Relaxed structures: La2Rh2Au

One point defect at a time was put into La2Rh2Au: Au vacancy; La-on-Au antisite; La interstitial. The perfect cell has 30 atoms. Its lattice was held, and the atoms relaxed.

A neutral Au vacancy in La2Rh2Au (P4/mbm), 30-atom cell, relaxed in r2SCAN:
{"group": "P4/m", "cell": {"a": 7.509, "c": 11.841}, "sites": [["Au", "1c", 0.5, 0.5, 0], ["Au", "2g", 0, 0, 0.3382], ["Au", "2h", 0.5, 0.5, 0.3318], ["La", "4k", 0.1728, 0.6824, 0.5], ["La", "8l", 0.1748, 0.6863, 0.1672], ["Rh", "4j", 0.15, 0.4036, 0], ["Rh", "8l", 0.142, 0.3811, 0.3306]]}

A neutral Au vacancy in La2Rh2Au (P4/mbm), 30-atom cell, relaxed in PBEsol:
{"group": "P4/m", "cell": {"a": 7.394, "c": 11.769}, "sites": [["Au", "1c", 0.5, 0.5, 0], ["Au", "2g", 0, 0, 0.339], ["Au", "2h", 0.5, 0.5, 0.3305], ["La", "4k", 0.1724, 0.6803, 0.5], ["La", "8l", 0.1728, 0.6861, 0.1663], ["Rh", "4j", 0.1487, 0.3976, 0], ["Rh", "8l", 0.1407, 0.3777, 0.3305]]}

A neutral La-on-Au antisite in La2Rh2Au (P4/mbm), 30-atom cell, relaxed in r2SCAN:
{"group": "P4/m", "cell": {"a": 7.509, "c": 11.841}, "sites": [["Au", "1c", 0.5, 0.5, 0], ["Au", "2g", 0, 0, 0.3133], ["Au", "2h", 0.5, 0.5, 0.3405], ["La", "1a", 0, 0, 0], ["La", "4k", 0.1768, 0.6764, 0.5], ["La", "8l", 0.1861, 0.656, 0.1723], ["Rh", "4j", 0.1225, 0.3552, 0], ["Rh", "8l", 0.1285, 0.3606, 0.3356]]}

A neutral La-on-Au antisite in La2Rh2Au (P4/mbm), 30-atom cell, relaxed in PBEsol:
{"group": "P4/m", "cell": {"a": 7.394, "c": 11.769}, "sites": [["Au", "1c", 0.5, 0.5, 0], ["Au", "2g", 0, 0, 0.3145], ["Au", "2h", 0.5, 0.5, 0.3411], ["La", "1a", 0, 0, 0], ["La", "4k", 0.1753, 0.6766, 0.5], ["La", "8l", 0.1851, 0.6574, 0.1721], ["Rh", "4j", 0.1251, 0.3573, 0], ["Rh", "8l", 0.13, 0.3623, 0.3357]]}

A neutral La interstitial in La2Rh2Au (P4/mbm), 30-atom cell, relaxed in r2SCAN:
31
Lattice="7.5091 0 0 0 7.5091 0 0 0 11.8408" pbc="T T T"
La 0.009 0.033 0
La 2.904 1.557 0
La 5.989 2.924 0
La 1.538 4.641 0
La 4.622 6.008 0
Rh 5.052 0.757 1.824
Rh 0.737 2.496 1.826
Rh 6.789 5.076 1.822
Rh 2.473 6.808 1.823
Au 3.763 3.783 2.199
Au 0.009 0.03 2.972
La 2.549 1.395 3.968
La 6.151 2.569 3.967
La 1.375 4.998 3.968
La 4.978 6.171 3.967
Au 0.009 0.029 5.92
Rh 4.784 1.036 5.92
Rh 1.015 2.763 5.92
Au 3.763 3.783 5.92
Rh 6.51 4.804 5.92
Rh 2.743 6.531 5.92
La 2.549 1.395 7.873
La 6.151 2.569 7.873
La 1.375 4.998 7.873
La 4.978 6.171 7.873
Au 0.009 0.03 8.869
Au 3.763 3.783 9.642
Rh 5.052 0.757 10.017
Rh 0.737 2.496 10.015
Rh 6.789 5.076 10.019
Rh 2.473 6.808 10.018

A neutral La interstitial in La2Rh2Au (P4/mbm), 30-atom cell, relaxed in PBEsol:
31
Lattice="7.3943 0 0 0 7.3943 0 0 0 11.7686" pbc="T T T"
La 0.009 0.029 0
La 2.831 1.521 0
La 5.91 2.851 0
La 1.503 4.599 0
La 4.579 5.929 0
Rh 4.943 0.811 1.844
Rh 0.792 2.489 1.846
Rh 6.62 4.965 1.843
Rh 2.467 6.639 1.845
Au 3.706 3.725 2.16
Au 0.009 0.029 2.927
La 2.524 1.372 3.939
La 6.06 2.544 3.939
La 1.352 4.907 3.939
La 4.887 6.079 3.939
Au 0.009 0.029 5.884
Rh 4.723 1.013 5.884
Rh 0.993 2.709 5.884
Au 3.706 3.726 5.884
Rh 6.418 4.744 5.884
Rh 2.688 6.439 5.884
La 2.524 1.372 7.829
La 6.06 2.544 7.829
La 1.352 4.907 7.83
La 4.887 6.079 7.83
Au 0.009 0.029 8.842
Au 3.706 3.725 9.608
Rh 4.943 0.811 9.924
Rh 0.792 2.489 9.923
Rh 6.62 4.965 9.926
Rh 2.467 6.639 9.924
